Computed properties of NbSn2SSe5 (P3m1)

NbSn2SSe5 was modelled from TaSn2SSe5 (P3m1; itself made from SnSe2 by substitution) by replacing Ta by Nb.

How was it computed?
We optimised the atoms and lattice with plane-wave rev-vdW-DF2 in VASP, keeping the symmetry. We then ran the hybrid HSE06+D3(BJ) (VASP) on the result.

Computing times, on virtual CPUs of a shared Intel Xeon server
Method | k-points | One run
rev-vdW-DF2 (VASP) | 10×10×2 | not given
r2SCAN+D3(BJ) (GPAW) | 10×10×2 | 9.7 min on 8 CPUs
SCAN+rVV10 (VASP) | 10×10×2 | not given
HSE06+D3(BJ) (VASP) | 10×10×2 | not given
PBEsol+DMFT (w2dynamics) | 10×10×2 | not given
One run is the wall time to compute the 9-atom cell from scratch, at fixed geometry with those k-points, plus any analysis of its bands, orbitals and charges, which differs between methods. HSE06+D3(BJ) (VASP) takes its exact exchange from every second k-point along each axis. DMFT's k-points and times are for primitive cells, which can have fewer atoms, and one run covers its bands and all the iterations of its loop.

The formation energy's elemental references include the S8 molecule. HSE06+D3(BJ) tends to make a metal's bands too wide and its moments too large, so a GGA is often nearer to measurement. The density of states is a broadened average over interpolated bands, and can be 20% or more from the value at the Fermi level itself.

Where are the atoms?
The crystal is trigonal (P3m1). Its primitive cell in POSCAR format:
NbSn2SSe5
1.0
-1.8543 3.2118 0
-1.8543 -3.2118 0
0 0 18.2332
S Se Sn Nb
1 5 2 1
Direct
0.3333 0.6667 0.4257
0.6667 0.3333 0.2537
0.3333 0.6667 0.0868
0.6667 0.3333 0.5767
0.6667 0.3333 0.9056
0.3333 0.6667 0.7488
0 0 0.9962
0 0 0.3439
0 0 0.6627

What does the calculation predict?
Formation energy (eV/atom): rev-vdW-DF2 gives −0.496
Volume per atom (Å³): rev-vdW-DF2 gives 24.13
Density of states at E_F (states/eV per atom): rev-vdW-DF2 gives 0.30, HSE06+D3(BJ) gives 0.21

It has no band gap in rev-vdW-DF2, and the states at the Fermi level are mainly Nb d. It has none in HSE06+D3(BJ) either. Dynamical mean-field theory (PBEsol+DMFT in w2dynamics; U = 3 eV and J = 0.48 eV on Nb d; a static U of 3 eV on S p and 3 eV on Se p) describes the paramagnet at 600 K. Such results depend on U and J, and some true Mott insulators stay metals. The paramagnet is a Fermi liquid. It has a mass enhancement of 1.2 and no large unscreened d moment.